Relaxed structures from a DFT study of Sr on Si's site in Si3N4 (P31c)

They can include metastable forms and reference structures, such as a clean host or a free molecule. Learned potentials proposed many of the starting structures, and made any amorphous part.

A periodic cell (N48Si35Sr, charge +2), relaxed in r2SCAN:
84
Lattice="3.8763 -6.7139 5.6197 -7.7525 0 5.6197 -3.8763 -6.7139 -5.6197" pbc="T T T"
N -3.896 -6.766 -3.965
N -6.401 -6.704 -2.612
N -2.615 -4.567 -2.599
N -2.611 -8.771 -2.44
N -3.965 -6.598 -1.378
N -1.657 -11.162 -1.266
N -8.832 -6.382 -1.255
N -1.004 -6.384 -1.321
N -5.638 -4.4 -1.286
N -1.196 -2.623 -1.281
N -5.062 -9.313 -1.244
Si -3.706 -8.288 -1.187
Si -5.625 -6.095 -1.203
Si -2.527 -5.605 -1.15
Si -0.81 -10.396 -0.037
Si -6.251 -9.639 -0.01
Si -8.02 -7.29 -0.02
Si -0.249 -7.145 0.045
Si -5.311 -3.301 0.023
Si -2.322 -2.899 0.022
N -6.366 -6.774 0.179
N -2.68 -4.579 0.199
N -3.229 -7.31 0.348
N -3.914 -6.789 1.34
N -5.638 -9.077 1.512
N -8.803 -7.01 1.518
N -0.895 -6.824 1.514
N -5.02 -4.127 1.539
N -1.726 -2.316 1.548
N -1.197 -10.9 1.577
Si -5.579 -7.376 1.597
Si -3.521 -5.017 1.627
Si -1.675 -0.591 1.641
Si 0.287 -11.814 1.733
Si -10.305 -7.856 1.681
N -3.985 -11.254 2.435
N -7.723 -4.49 2.451
N 0.047 -4.336 2.571
Si -4.174 -12.913 2.801
Si -2.477 -10.567 2.793
Si -5.272 -10.167 2.801
Sr -0.256 -8.812 2.832
Si -7.95 -6.171 2.779
Si -0.209 -6.001 2.752
Si -6.159 -3.836 2.817
Si -9.029 -3.457 2.799
Si -1.367 -3.417 2.826
Si 1.617 -3.75 2.879
N -6.568 -11.31 3.025
N -2.694 -8.948 3.013
N -6.303 -6.7 2.974
N 1.416 -6.681 2.999
N -2.609 -4.615 3.014
N -6.57 -2.154 3.045
N -5.081 -9.339 4.324
N -3.854 -6.746 4.328
N -0.981 -6.405 4.322
N -5.585 -4.427 4.349
Si -6.496 -12.32 4.409
Si -3.535 -8.467 4.351
Si -5.467 -6.163 4.397
Si 2.221 -6.2 4.433
Si -2.545 -5.641 4.416
Si -7.453 -1.726 4.478
N -0.043 -8.966 5.334
N -3.931 -2.257 5.278
N -7.835 -8.888 5.401
Si -6.184 -9.47 5.6
Si -0.252 -7.245 5.649
Si -5.267 -3.304 5.631
N -6.27 -6.813 5.749
N -6.843 -11.199 5.769
N -2.695 -8.85 5.843
N 1.403 -6.762 5.829
N -2.703 -4.613 5.8
N -6.547 -2.147 5.887
N -5.587 -9.019 7.172
Si -5.493 -7.249 7.218
N -1.074 -7.063 7.158
N -3.879 -6.713 7.242
Si -3.582 -5.015 7.24
N -5.043 -4.068 7.184
Si -2.602 -7.869 7.255
N -3.899 -6.746 10.085

A periodic cell (N48Si35Sr, charge +4), relaxed in r2SCAN:
84
Lattice="3.8763 -6.7139 5.6197 -7.7525 0 5.6197 -3.8763 -6.7139 -5.6197" pbc="T T T"
N -3.882 -6.724 -3.974
N -6.309 -6.404 -2.665
N -2.661 -4.525 -2.615
N -2.637 -8.782 -2.524
N -5.082 -9.272 -1.27
N -8.819 -6.414 -1.263
N -1.02 -6.378 -1.334
N -5.569 -4.36 -1.287
N -1.206 -2.6 -1.281
N -1.761 -11.068 -1.236
Si -3.632 -8.337 -1.187
N -3.878 -6.645 -1.183
Si -2.532 -5.554 -1.195
Si -5.484 -6.109 -1.074
Si -1.458 -9.966 0.046
Si -6.228 -9.618 -0.008
Si -7.999 -7.284 -0.002
Si -0.256 -7.167 -0.009
Si -2.306 -2.894 0.038
Si -5.241 -3.323 0.068
N -6.34 -6.763 0.21
N -2.652 -4.575 0.204
N -2.775 -8.703 0.34
N -1.195 -10.868 1.53
N -5.627 -9.057 1.531
N -2.76 -7.917 1.475
N -8.792 -7.007 1.514
N -3.791 -6.881 1.533
N -1.026 -6.835 1.476
N -5.011 -4.208 1.537
Si 0.356 -11.776 1.606
Si -5.497 -7.355 1.621
Si -3.481 -5.115 1.619
N -1.768 -2.264 1.575
Si -1.63 -0.556 1.602
Si -10.303 -7.836 1.657
N -3.962 -11.15 2.481
N -7.731 -4.479 2.456
N -0.006 -4.346 2.51
Si -2.322 -11.285 2.727
Si -4.246 -12.851 2.826
Si -5.307 -10.136 2.804
Si -7.95 -6.169 2.762
Si -0.279 -5.992 2.768
Si -6.159 -3.848 2.818
Si 1.576 -3.75 2.832
Si -9.04 -3.443 2.801
Si -1.396 -3.395 2.833
Sr -0.323 -8.878 2.894
N -6.532 -11.332 3.025
N -6.296 -6.687 2.983
N 1.357 -6.657 3.014
N -2.607 -4.644 3.02
N -6.565 -2.154 3.045
N -1.042 -6.474 4.305
N -5.114 -9.335 4.357
N -3.894 -6.748 4.411
Si -5.536 -6.109 4.415
Si 2.206 -6.102 4.446
Si -2.557 -5.621 4.444
N -5.575 -4.4 4.353
Si -6.481 -12.312 4.45
Si -7.467 -1.697 4.476
Si -3.854 -8.351 4.858
N -3.911 -2.247 5.29
N -0.035 -8.95 5.362
N -7.866 -8.912 5.451
Si -6.284 -9.6 5.641
Si -5.262 -3.273 5.631
Si -0.236 -7.23 5.65
N -6.572 -11.282 5.82
N -6.322 -6.749 5.797
N 1.392 -6.698 5.838
N -2.68 -4.604 5.82
N -2.651 -8.861 5.883
N -6.546 -2.119 5.863
N -5.613 -8.998 7.161
N -1.056 -7.021 7.163
N -3.89 -6.72 7.239
Si -3.587 -5.002 7.246
N -5.049 -4.077 7.174
Si -2.571 -7.83 7.328
Si -5.532 -7.233 7.257
N -3.923 -6.706 10.064

A periodic cell (N48Si35Sr, charge -1, atomic moments summing to 0.7 μB), relaxed in r2SCAN:
84
Lattice="3.8763 -6.7139 5.6197 -7.7525 0 5.6197 -3.8763 -6.7139 -5.6197" pbc="T T T"
N -3.901 -6.72 -3.969
N -2.651 -8.779 -2.583
N -6.359 -6.688 -2.597
N -2.667 -4.563 -2.604
N -1.603 -11.111 -1.308
N -5.126 -9.239 -1.314
N -8.827 -6.421 -1.287
N -1.042 -6.38 -1.305
N -5.58 -4.435 -1.27
N -1.21 -2.604 -1.301
Si -5.523 -6.155 -1.155
Si -2.576 -5.595 -1.155
Si -3.558 -8.445 -1.096
N -3.892 -6.712 -1.108
Si -1.478 -9.965 0.024
Si -6.22 -9.598 -0.034
Si -8.014 -7.276 -0.019
Si -0.268 -7.192 0.042
Si -5.315 -3.263 -0.003
Si -2.338 -2.879 0.002
N -2.776 -9.011 0.197
N -6.383 -6.757 0.198
N -2.701 -4.547 0.197
N -5.662 -9.043 1.519
N -8.813 -7.002 1.506
N -0.905 -6.792 1.5
N -5.031 -4 1.537
N -1.734 -2.283 1.51
Si 0.281 -11.748 1.618
N -1.208 -10.859 1.556
Si -10.332 -7.833 1.639
Si -5.535 -7.318 1.614
N -3.982 -6.644 1.636
Si -3.581 -5 1.625
Si -1.661 -0.555 1.635
N -3.975 -11.24 2.475
N -7.75 -4.483 2.468
N 0.025 -4.317 2.553
Si -0.211 -5.978 2.729
Si -4.137 -12.905 2.815
Si -2.447 -10.579 2.815
Si -5.271 -10.139 2.793
Sr -0.264 -8.773 2.781
Si -7.989 -6.177 2.793
Si -6.185 -3.805 2.795
Si 1.615 -3.736 2.845
Si -9.074 -3.458 2.786
Si -1.385 -3.369 2.819
N -6.549 -11.31 3.014
N -6.365 -6.716 3.001
N 1.425 -6.647 3
N -2.631 -4.567 2.998
N -6.592 -2.128 3.03
N -2.646 -8.971 3.137
N -5.105 -9.316 4.325
N -3.874 -6.717 4.347
N -0.992 -6.37 4.309
N -5.593 -4.403 4.321
Si -6.468 -12.29 4.438
Si -3.57 -8.451 4.382
Si -5.506 -6.148 4.39
Si 2.249 -6.103 4.428
Si -2.558 -5.598 4.387
Si -7.472 -1.695 4.453
N -0.047 -8.921 5.294
N -3.931 -2.245 5.279
N -7.816 -8.928 5.444
Si -6.23 -9.58 5.601
Si -0.238 -7.203 5.626
Si -5.268 -3.28 5.605
N -6.562 -11.285 5.834
N -6.291 -6.761 5.76
N 1.412 -6.709 5.819
N -2.693 -4.586 5.789
N -6.551 -2.123 5.834
N -2.71 -8.823 5.858
N -5.049 -4.072 7.142
N -5.591 -9.008 7.16
Si -5.505 -7.238 7.207
N -1.051 -7.042 7.151
N -3.879 -6.692 7.232
Si -3.574 -4.99 7.231
Si -2.593 -7.839 7.254
N -3.891 -6.717 10.077

A periodic cell (N48Si35Sr, charge +1, atomic moments summing to 0.7 μB), relaxed in r2SCAN:
84
Lattice="3.8763 -6.7139 5.6197 -7.7525 0 5.6197 -3.8763 -6.7139 -5.6197" pbc="T T T"
N -3.898 -6.721 -3.958
N -2.656 -8.787 -2.581
N -6.351 -6.639 -2.601
N -2.66 -4.557 -2.601
N -1.673 -11.104 -1.3
N -5.081 -9.279 -1.29
N -8.826 -6.406 -1.291
N -1.053 -6.392 -1.3
N -5.578 -4.385 -1.292
N -1.219 -2.598 -1.302
Si -3.586 -8.401 -1.155
N -3.89 -6.694 -1.08
Si -5.533 -6.129 -1.146
Si -2.564 -5.575 -1.146
Si -1.39 -10.002 0.001
Si -6.227 -9.599 -0.025
Si -8.017 -7.264 -0.022
Si -0.247 -7.184 0.032
Si -5.29 -3.256 0.018
Si -2.322 -2.877 0.024
N -2.795 -9.046 0.217
N -6.383 -6.732 0.202
N -2.698 -4.547 0.214
N -1.189 -10.858 1.535
N -5.651 -9.033 1.517
N -8.816 -7.001 1.505
N -0.925 -6.895 1.51
N -5.037 -4.017 1.534
N -1.728 -2.273 1.532
Si 0.311 -11.763 1.619
Si -10.33 -7.833 1.628
Si -5.557 -7.303 1.626
Si -3.581 -5 1.642
Si -1.66 -0.548 1.636
N -3.974 -6.665 1.672
N -3.981 -11.218 2.45
N -7.746 -4.492 2.466
N 0.011 -4.348 2.51
Si -0.242 -6.009 2.727
Si -4.149 -12.896 2.811
Si -2.426 -10.646 2.766
Si -5.305 -10.144 2.785
Sr -0.157 -8.836 2.846
Si -7.998 -6.18 2.793
Si -6.189 -3.805 2.796
Si 1.592 -3.751 2.812
Si -9.051 -3.457 2.785
Si -1.379 -3.388 2.809
N -6.569 -11.303 3.017
N -6.379 -6.721 3.014
N 1.406 -6.656 2.998
N -2.631 -4.568 3.008
N -6.608 -2.128 3.012
N -2.591 -8.97 3.163
N -5.101 -9.318 4.315
N -3.885 -6.709 4.327
N -1.003 -6.387 4.306
N -5.591 -4.392 4.317
Si -6.473 -12.293 4.432
Si -3.622 -8.416 4.424
Si -5.521 -6.126 4.388
Si 2.228 -6.116 4.429
Si -2.557 -5.592 4.397
Si -7.479 -1.686 4.446
N -0.035 -8.918 5.326
N -3.92 -2.232 5.27
N -7.815 -8.918 5.404
Si -6.225 -9.582 5.601
Si -0.24 -7.199 5.636
Si -5.264 -3.268 5.596
N -6.571 -11.279 5.824
N -2.693 -8.814 5.824
N -6.294 -6.745 5.765
N 1.405 -6.699 5.827
N -2.691 -4.585 5.796
N -6.551 -2.115 5.824
N -5.051 -4.064 7.136
N -5.592 -9.006 7.153
Si -5.506 -7.231 7.207
N -1.057 -7.032 7.152
N -3.884 -6.69 7.216
Si -3.585 -4.99 7.227
Si -2.594 -7.828 7.25
N -3.905 -6.705 10.071

A periodic cell (N48Si35Sr, charge +1, atomic moments summing to 2 μB), relaxed in r2SCAN:
84
Lattice="3.8763 -6.7139 5.6197 -7.7525 0 5.6197 -3.8763 -6.7139 -5.6197" pbc="T T T"
N -3.896 -6.721 -3.958
N -2.655 -8.788 -2.583
N -6.349 -6.642 -2.601
N -2.658 -4.558 -2.601
N -1.672 -11.104 -1.299
N -5.08 -9.281 -1.289
N -8.823 -6.406 -1.289
N -1.049 -6.394 -1.3
N -5.576 -4.387 -1.291
N -1.217 -2.601 -1.302
Si -3.586 -8.403 -1.159
N -3.887 -6.696 -1.08
Si -5.53 -6.131 -1.147
Si -2.56 -5.577 -1.146
Si -1.387 -10.002 0
Si -6.225 -9.6 -0.023
Si -8.013 -7.266 -0.021
Si -0.244 -7.184 0.034
Si -5.287 -3.26 0.02
Si -2.319 -2.88 0.025
N -2.793 -9.044 0.213
N -6.379 -6.733 0.203
N -2.695 -4.551 0.215
N -1.188 -10.857 1.536
N -5.649 -9.035 1.518
N -8.814 -7.002 1.505
N -0.924 -6.897 1.511
N -5.035 -4.024 1.535
N -1.725 -2.275 1.533
Si 0.312 -11.764 1.619
Si -10.327 -7.834 1.626
Si -5.555 -7.306 1.626
Si -3.577 -5.005 1.643
Si -1.657 -0.55 1.636
N -3.97 -6.673 1.693
N -3.978 -11.218 2.451
N -7.743 -4.494 2.466
N 0.013 -4.35 2.51
Si -0.241 -6.011 2.726
Si -4.147 -12.897 2.812
Si -2.423 -10.647 2.767
Si -5.303 -10.146 2.787
Sr -0.153 -8.839 2.85
Si -7.994 -6.182 2.793
Si -6.185 -3.808 2.797
Si 1.593 -3.752 2.812
Si -9.049 -3.46 2.785
Si -1.377 -3.39 2.81
N -6.567 -11.303 3.018
N -6.375 -6.721 3.016
N 1.409 -6.657 2.998
N -2.63 -4.569 3.01
N -6.605 -2.13 3.014
N -2.589 -8.971 3.168
N -5.098 -9.319 4.317
N -3.882 -6.709 4.335
N -1 -6.388 4.307
N -5.588 -4.394 4.318
Si -6.471 -12.295 4.433
Si -3.62 -8.417 4.429
Si -5.518 -6.127 4.391
Si 2.23 -6.116 4.43
Si -2.553 -5.593 4.399
Si -7.477 -1.688 4.446
N -0.032 -8.922 5.329
N -3.918 -2.234 5.27
N -7.811 -8.919 5.404
Si -6.222 -9.584 5.602
Si -0.237 -7.202 5.636
Si -5.262 -3.269 5.597
N -6.569 -11.28 5.824
N -2.69 -8.818 5.828
N -6.291 -6.745 5.768
N 1.407 -6.7 5.828
N -2.687 -4.585 5.798
N -6.549 -2.116 5.824
N -5.049 -4.065 7.136
N -5.589 -9.008 7.153
Si -5.502 -7.233 7.208
N -1.055 -7.033 7.152
N -3.881 -6.692 7.219
Si -3.583 -4.991 7.228
Si -2.592 -7.829 7.253
N -3.903 -6.706 10.072

A periodic cell (N48Si35Sr, charge +3, atomic moments summing to 0.5 μB), relaxed in r2SCAN:
84
Lattice="3.8763 -6.7139 5.6197 -7.7525 0 5.6197 -3.8763 -6.7139 -5.6197" pbc="T T T"
N -3.882 -6.715 -3.967
N -6.318 -6.404 -2.662
N -2.666 -4.529 -2.602
N -2.629 -8.771 -2.514
N -5.102 -9.265 -1.276
N -8.824 -6.41 -1.261
N -1.021 -6.378 -1.326
N -5.568 -4.376 -1.268
N -1.197 -2.605 -1.267
N -1.748 -11.06 -1.226
Si -3.649 -8.342 -1.192
N -3.883 -6.652 -1.179
Si -2.534 -5.56 -1.189
Si -5.491 -6.114 -1.077
N -0.119 -8.896 -0.149
Si -6.241 -9.623 -0.009
Si -8.009 -7.287 -0.004
Si -0.239 -7.144 0.011
Si -2.309 -2.895 0.039
Si -1.451 -9.959 0.058
Si -5.253 -3.316 0.08
N -6.353 -6.769 0.205
N -2.655 -4.58 0.21
N -2.81 -8.726 0.338
N -1.209 -10.862 1.545
N -5.645 -9.065 1.528
N -2.812 -7.935 1.461
N -8.79 -7.006 1.52
N -3.816 -6.899 1.514
N -0.964 -6.778 1.484
N -5.011 -4.215 1.546
Si 0.349 -11.758 1.614
Si -5.523 -7.364 1.617
Si -3.482 -5.124 1.626
N -1.769 -2.26 1.576
Si -1.633 -0.547 1.605
Si -10.304 -7.828 1.66
N -3.986 -11.167 2.471
N -7.739 -4.478 2.468
N 0.006 -4.321 2.533
Si -4.257 -12.863 2.817
Si -2.346 -11.252 2.754
Si -5.322 -10.134 2.821
Si -7.947 -6.166 2.775
Si -0.24 -5.973 2.773
Si -6.163 -3.853 2.828
Si 1.59 -3.739 2.843
Si -9.054 -3.438 2.809
Si -1.401 -3.394 2.831
Sr -0.383 -8.838 2.884
N -6.544 -11.333 3.03
N -6.295 -6.687 2.984
N 1.386 -6.638 3.015
N -2.606 -4.64 3.019
N -6.563 -2.155 3.049
N -5.126 -9.32 4.344
N -1.021 -6.453 4.31
N -3.866 -6.754 4.412
Si -5.494 -6.144 4.422
Si 2.215 -6.099 4.45
Si -2.558 -5.629 4.442
N -5.572 -4.416 4.36
Si -6.483 -12.3 4.459
Si -3.638 -8.457 4.531
Si -7.462 -1.695 4.475
N -3.922 -2.249 5.285
N -0.032 -8.954 5.358
Si -6.258 -9.564 5.643
Si -5.268 -3.283 5.633
Si -0.236 -7.233 5.652
N -6.579 -11.262 5.825
N -6.304 -6.758 5.792
N 1.393 -6.697 5.839
N -2.684 -4.605 5.819
N -2.669 -8.886 5.889
N -6.546 -2.119 5.869
N -5.642 -8.998 7.195
Si -5.517 -7.242 7.247
N -1.067 -7.039 7.159
Si -3.585 -5.013 7.25
N -5.043 -4.07 7.182
Si -2.603 -7.853 7.293
N -3.89 -6.714 7.257
N -3.917 -6.704 10.085

A periodic cell (N96Si71Sr, charge -2), relaxed in r2SCAN:
168
Lattice="0 13.4278 0 11.6288 6.7139 0 -3.8763 6.7139 -11.2395" pbc="T T T"
Si 2.513 23.57 -11.227
N 5.302 13.373 -11.062
Sr 4.405 15.855 -11.051
N -2.672 8.84 -11.005
N 1.269 11.337 -11.017
N -2.462 13.521 -10.977
N 1.253 15.573 -11.018
N -2.625 17.998 -11.019
N 4.987 18.158 -11.014
N 1.434 20.096 -11.024
N 5.081 22.274 -11.012
N 2.717 9.34 -9.697
N -1.695 11.123 -9.737
N 2.866 13.137 -9.707
N -1.134 16.063 -9.711
N 2.18 17.808 -9.69
N -1.019 19.818 -9.708
N 6.734 19.831 -9.711
N 6.062 24.544 -9.714
Si 1.318 12.317 -9.592
Si -1.645 12.851 -9.621
Si 6.133 12.864 -9.604
N 0.007 13.437 -9.59
N 7.76 13.412 -9.614
Si 0.324 15.132 -9.593
Si 7.969 15.167 -9.624
Si -2.564 19.021 -9.611
Si 5.209 18.998 -9.626
Si 2.269 19.563 -9.59
Si 4.189 21.84 -9.584
N 6.481 15.867 -9.544
N 3.874 20.165 -9.533
N -0.001 8.952 -8.755
N 7.754 22.379 -8.745
N 3.866 15.663 -8.609
Si -1.377 9.985 -8.481
Si 7.534 20.678 -8.459
Si -0.228 7.267 -8.436
Si 1.562 9.605 -8.432
Si 3.658 13.949 -8.374
Si -2.303 16.315 -8.446
Si 2.504 16.711 -8.37
Si 6.406 23.417 -8.436
Si 5.509 16.326 -8.318
N -2.633 8.821 -8.237
N 1.218 11.297 -8.211
N -2.45 13.448 -8.213
N 5.282 13.398 -8.185
N 1.236 15.538 -8.192
N -2.666 18.001 -8.225
N 5.088 18.015 -8.177
N 1.416 20.158 -8.211
N 5.121 22.274 -8.203
N -1.033 7.024 -6.902
N 2.177 9.025 -6.9
N -1.167 10.795 -6.925
N 6.596 10.807 -6.901
N 2.825 13.7 -6.872
N -1.684 15.742 -6.917
N 2.705 17.549 -6.866
N 6.729 20.45 -6.906
Si 2.243 7.289 -6.787
Si 0.3 11.716 -6.796
Si 8.067 11.731 -6.806
N -0.009 13.419 -6.78
N 7.745 13.426 -6.799
Si -1.638 14.006 -6.799
Si 6.116 13.996 -6.773
Si 1.303 14.541 -6.769
Si 9.057 14.557 -6.82
N 6.012 15.723 -6.768
Si 4.196 18.452 -6.774
N 3.876 20.152 -6.757
Si 5.2 21.265 -6.793
N 0.004 17.914 -5.956
N 3.875 11.175 -5.928
N 7.742 17.894 -5.912
Si -1.348 16.88 -5.65
Si -0.226 6.17 -5.623
Si 2.519 10.148 -5.624
Si 5.455 10.535 -5.621
Si 3.648 12.856 -5.6
Si 6.389 16.868 -5.559
Si 9.323 17.227 -5.647
Si 1.561 17.254 -5.597
Si 7.522 19.587 -5.63
N 1.42 6.694 -5.398
N 5.096 8.847 -5.402
N 1.241 11.309 -5.409
N 9.004 11.325 -5.43
N 5.291 13.377 -5.393
N 8.945 15.549 -5.415
N 1.208 15.561 -5.396
N 5.111 18.032 -5.375
N 9.168 20.11 -5.417
N -1.155 2.635 -4.144
N -1.028 6.405 -4.091
N 2.726 9.324 -4.1
N 6.067 11.105 -4.086
N 2.838 13.11 -4.078
N 2.174 17.828 -4.07
N 9.986 17.785 -4.136
N 6.705 19.847 -4.101
Si 2.238 6.136 -3.964
N 3.87 6.715 -3.964
Si 4.198 8.411 -3.981
Si 1.302 12.298 -3.976
Si 9.068 12.295 -3.988
Si 6.121 12.841 -3.969
N -0.019 13.419 -3.981
N 7.748 13.425 -3.996
Si 0.293 15.13 -3.968
Si 8.067 15.124 -3.976
N 6.603 16.058 -4.036
Si 5.185 19.026 -3.964
Si 9.989 19.513 -4.011
N 0.012 8.933 -3.14
N 7.773 8.929 -3.122
N 3.877 15.668 -3.149
Si -0.226 7.247 -2.792
Si 7.557 7.233 -2.828
Si 1.581 9.578 -2.823
Si 9.389 9.591 -2.801
Si 6.434 9.975 -2.82
Si 3.636 13.988 -2.806
Si 5.434 16.327 -2.791
Si 2.518 16.692 -2.791
Si 10.294 16.683 -2.832
N 1.433 6.756 -2.588
N 5.132 8.824 -2.595
N 1.216 11.263 -2.607
N 8.93 11.283 -2.624
N 5.282 13.445 -2.593
N 1.264 15.508 -2.608
N 9.002 15.555 -2.603
N 5.095 18.019 -2.577
N 9.12 19.959 -2.618
N 10.007 8.837 -1.469
N 2.756 4.038 -1.263
N 6.75 7.041 -1.259
Si 10.042 7.209 -1.286
N 2.217 9.031 -1.293
N 6.613 10.798 -1.277
N 2.845 13.745 -1.27
N 10.596 13.773 -1.274
N 6.014 15.747 -1.254
N 10.484 17.489 -1.286
Si 4.172 4.995 -1.155
N 3.877 6.709 -1.156
Si 5.185 7.83 -1.176
Si 0.335 11.683 -1.173
Si 8.111 11.805 -1.172
N 0.033 13.357 -1.185
N 7.729 13.494 -1.232
Si 6.108 14.017 -1.175
Si 9.076 14.565 -1.172
Si 2.234 7.292 -1.141
Si 1.283 14.563 -1.144
N 0.087 4.573 -0.528
N 3.867 11.199 -0.329
N 7.755 17.863 -0.323
Si 1.455 3.84 -0.047
Si 7.536 6.098 -0.009
Si 2.529 10.147 -0.009
Si 5.429 10.575 -0.011
Si 11.409 12.801 -0.034
Si 3.652 12.891 -0.004
Si 9.341 17.232 -0.002

A periodic cell (N96Si71Sr), relaxed in r2SCAN:
168
Lattice="0 13.4278 0 11.6288 6.7139 0 -3.8763 6.7139 -11.2395" pbc="T T T"
Si -2.196 10.558 -11.217
Si 2.519 23.575 -11.235
N -2.75 8.943 -11.055
N -2.403 13.089 -11.112
N 5.296 13.416 -11.064
N 5.328 18.359 -11.136
N 1.276 11.339 -11.025
N 1.259 15.574 -11.02
Sr 4.437 15.906 -11.05
N -2.626 18.002 -11.025
N 1.403 20.089 -11.026
N 5.067 22.279 -11.028
N 2.712 9.338 -9.706
N -1.573 11.061 -9.673
N 2.866 13.136 -9.712
N -1.158 16.023 -9.729
N 2.243 17.802 -9.719
N -1.035 19.824 -9.716
N 6.651 19.875 -9.666
N 6.06 24.553 -9.722
Si 1.327 12.309 -9.594
Si -1.607 12.777 -9.579
Si 6.131 12.873 -9.614
N 0.006 13.43 -9.603
N 7.755 13.445 -9.63
Si 0.321 15.126 -9.602
Si 7.962 15.201 -9.617
N 6.498 15.965 -9.565
Si -2.579 19.03 -9.618
Si 2.228 19.56 -9.595
N 3.832 20.16 -9.566
Si 4.18 21.85 -9.596
Si 5.15 19.05 -9.526
N 7.746 22.381 -8.768
N 0.022 8.921 -8.734
N 3.869 15.651 -8.626
Si -2.314 16.318 -8.459
Si 7.531 20.695 -8.456
Si -0.232 7.242 -8.432
Si 1.575 9.601 -8.426
Si -1.333 9.935 -8.413
Si 3.656 13.938 -8.378
Si 2.508 16.698 -8.375
Si 6.395 23.419 -8.444
Si 5.502 16.309 -8.311
N -2.626 8.808 -8.24
N 1.221 11.29 -8.211
N -2.456 13.439 -8.246
N 5.289 13.412 -8.197
N 1.232 15.538 -8.205
N -2.679 18.004 -8.239
N 5.031 17.991 -8.192
N 1.405 20.125 -8.205
N 5.114 22.264 -8.215
N -1.044 7.006 -6.908
N 2.188 9.017 -6.899
N -1.153 10.782 -6.898
N 6.586 10.8 -6.907
N 2.823 13.694 -6.879
N -1.693 15.734 -6.938
N 2.694 17.537 -6.873
N 6.731 20.454 -6.909
Si 2.24 7.284 -6.794
Si 0.311 11.71 -6.787
Si 8.056 11.722 -6.816
N -0.011 13.412 -6.794
N 7.737 13.418 -6.801
Si -1.638 14.001 -6.812
Si 6.11 13.988 -6.771
Si 1.303 14.534 -6.781
Si 9.05 14.541 -6.819
N 6.017 15.72 -6.777
Si 4.168 18.446 -6.76
N 3.874 20.147 -6.776
Si 5.197 21.267 -6.791
N -0.001 17.902 -5.962
N 3.872 11.169 -5.914
N 7.743 17.893 -5.921
Si -1.354 16.868 -5.668
Si -0.228 6.157 -5.637
Si 2.52 10.136 -5.612
Si 5.453 10.533 -5.618
Si 3.639 12.851 -5.599
Si 6.392 16.868 -5.569
Si 1.553 17.242 -5.606
Si 9.321 17.226 -5.638
Si 7.525 19.588 -5.635
N 1.415 6.685 -5.414
N 5.09 8.846 -5.399
N 1.244 11.299 -5.402
N 8.995 11.309 -5.444
N 5.283 13.375 -5.395
N 8.943 15.546 -5.424
N 1.21 15.551 -5.408
N 5.113 18.033 -5.39
N 9.172 20.106 -5.431
N -1.157 16.045 -4.163
N -1.036 6.4 -4.111
N 2.71 9.31 -4.081
N 6.075 11.109 -4.081
N 2.83 13.107 -4.076
N 6.594 16.048 -4.056
N 2.184 17.824 -4.087
N 9.979 17.794 -4.131
N 6.709 19.852 -4.109
Si 2.237 6.13 -3.994
N 3.868 6.716 -3.97
Si 4.194 8.415 -3.977
Si 1.304 12.283 -3.971
Si 9.062 12.297 -4.026
Si 6.112 12.845 -3.972
N -0.011 13.412 -3.981
N 7.744 13.423 -3.992
Si 0.298 15.122 -3.988
Si 8.056 15.126 -3.997
Si 5.19 19.031 -3.98
Si 9.995 19.521 -4.018
N 3.884 15.66 -3.164
N -0.018 8.917 -3.105
N 7.773 8.932 -3.129
Si -0.252 7.23 -2.804
Si 7.557 7.235 -2.836
Si 1.558 9.554 -2.805
Si 9.385 9.574 -2.835
Si 6.444 9.979 -2.825
Si 3.627 13.985 -2.813
Si 5.44 16.322 -2.808
Si 2.538 16.685 -2.824
Si 10.279 16.699 -2.828
N 1.401 6.717 -2.618
N 5.132 8.849 -2.589
N 1.216 11.247 -2.596
N 8.96 11.285 -2.647
N 5.265 13.434 -2.592
N 1.255 15.538 -2.622
N 8.964 15.592 -2.619
N 5.118 18.016 -2.599
N 9.134 19.998 -2.625
N 10.028 8.888 -1.467
N 2.81 4.027 -1.283
N 6.758 7.057 -1.264
Si 10.046 7.239 -1.29
N 2.163 8.962 -1.256
N 10.473 13.709 -1.331
N 2.829 13.77 -1.268
N 6.01 15.748 -1.261
N 10.476 17.507 -1.287
Si 4.225 5.007 -1.18
N 3.899 6.711 -1.187
Si 2.236 7.213 -1.201
Si 5.194 7.841 -1.184
N 6.675 10.799 -1.245
Si 0.331 11.695 -1.174
Si 8.124 11.841 -1.247
N 0.035 13.38 -1.183
N 7.689 13.495 -1.222
Si 6.065 14.02 -1.174
Si 1.271 14.591 -1.168
Si 9 14.61 -1.213
N 0.618 5.185 -0.257
N 3.86 11.183 -0.336
N 7.756 17.876 -0.331
Si 10.721 12.576 -0.053
Si 7.537 6.112 -0.015
Si 2.512 10.126 -0.014
Si 5.428 10.571 -0.014
Si 3.623 12.882 -0.012
Si 9.336 17.244 -0.008
